Crystal record: Gd2Ni5Si4 (C2/m)

The starting structure is that of Ba2Ni5Ge4 (C2/m), with Ba replaced by Gd, and Ge replaced by Si.

VASP relaxed the atoms and the lattice in PBE+U, with PBE PAW potentials (Si, Ni_pv, Gd), a 520 eV cutoff, Gaussian smearing of 0.1 eV, U = 6 eV on Gd f and 8×8×4 k-points along the computed cell's own vectors. The spins are collinear and spin–orbit coupling is left out, so no moment has an orbital part. An atom's moment is the part within a sphere round it, so the atoms' moments needn't add up to the cell's. In a test, a search of spin orders like the one below ended with antiparallel spins for three in four known antiferromagnets, and with parallel ones for seven in eight ferromagnets.

Computing times, on virtual CPUs of a shared server
Method | k-points | Work | Runs | Total CPU time
PBE+U (VASP) | 8×8×4 | 1 cell of 11 atoms, relaxed | 5 | 55 h
A total includes any relaxation, mostly from another method's geometry, and further runs for band edges, spin states, other properties or references, whose cells and meshes can differ.

The PBE+U formation energy is against the pure elements, each relaxed by the same method, and has no fitted corrections. In a test on known compounds, such values lay typically 0.05 eV per atom from measured enthalpies, and over 0.18 in one case of ten. It doesn't show whether the crystal is stable against other compounds.

The crystal is monoclinic (C2/m). Its 11-atom cell in POSCAR format:
Gd2Ni5Si4
1.0
5.7745 -1.9125 0.0468
5.7745 1.9125 0.0468
-4.1458 0 7.4997
Si Ni Gd
4 5 2
Direct
0.8688 0.8688 0.4519
0.1312 0.1312 0.5481
0.4755 0.4755 0.1263
0.5245 0.5245 0.8737
0.0385 0.0385 0.7399
0.9615 0.9615 0.2601
0.3377 0.3377 0.5973
0.6623 0.6623 0.4027
0.5 0.5 0.5
0.2083 0.2083 0.1619
0.7917 0.7917 0.8381

Spin moments in μB, in the same order of atoms:
PBE+U: 0.00 0.00 −0.02 −0.02 0.02 0.02 0.03 0.03 0.05 6.92 6.92

Net spin moment of the 11-atom cell: PBE+U gives 14.66 μB
Formation energy: PBE+U gives −0.732 eV/atom
Volume: PBE+U gives 15.13 Å³ per atom

In PBE+U the state given has parallel spins, and no gap or one of under 0.1 eV. Its spins started with sizes of 1.5 μB on Ni and 7 μB on Gd. The crystal was first relaxed from a start with the spin of Gd opposed to those of the 3d metals, and two other patterns of signs were then tried at that geometry. The first state is the one given. The nearest other had antiparallel spins that cancel, and lay 3 meV per atom of Gd above it. So small a difference leaves the true order open. The relaxation kept the symmetry of the atoms and their starting spins. Any distortions of under 0.02 Å were then averaged out.